HfWSi2 (P4/mmm)

This crystal was derived from HfTiSi2 (Pmm2; itself made from TiSi by substitution) by replacing Ti by W.

Method
Structure relaxed by PBE in the program GPAW. Also run on that structure: r2SCAN (VASP). Relaxed separately: the machine-learned potential PET-OMAD-S.

Computing times, on virtual CPUs of a shared server
Method | k-points | One run
PBE (GPAW) | 14×14×5 | 4.2 min on 2 CPUs
r2SCAN (VASP) | 14×14×5 | not given
PET-OMAD-S | n/a | under 1 s on 1 CPU
One run is the wall time to compute the 4-atom cell from scratch, at fixed geometry with those k-points, plus any analysis of its bands, orbitals and charges, which differs between methods.

The cell's proportions changed by 38% as it relaxed. A machine-learned potential finds that this structure, once disturbed, distorts and gains at least 216 meV per atom. The density of states is a broadened average over interpolated bands, and can be 20% or more from the value at the Fermi level itself. The Fermi velocity is from interpolated bands, which at times puts it 10 to 20% too low.

Properties
Property | PBE | PET-OMAD-S | r2SCAN
Formation energy (eV/atom) | −0.171 | −0.269 | n/a
Volume per atom (Å³) | 15.98 | 15.60 | n/a
Bulk modulus (GPa) | n/a | 172 | n/a
Density of states at E_F (states/eV per atom) | 0.62 | n/a | 0.56
Mean Fermi velocity (10⁵ m/s) | 3.8 | n/a | 4.3

It has no band gap in PBE, and the states at the Fermi level are mainly W d and Hf d.

Stability
At 0 K, PET-OMAD-S finds it unstable, with imaginary vibration in a supercell of 16 atoms (down to 40i cm⁻¹).

Structure
Tetragonal, P4/mmm (No. 123), with a = 3.143 Å, c = 6.470 Å
Si 2h (1/2, 1/2, 0.211)
W 1a (0, 0, 0)
Hf 1b (0, 0, 1/2)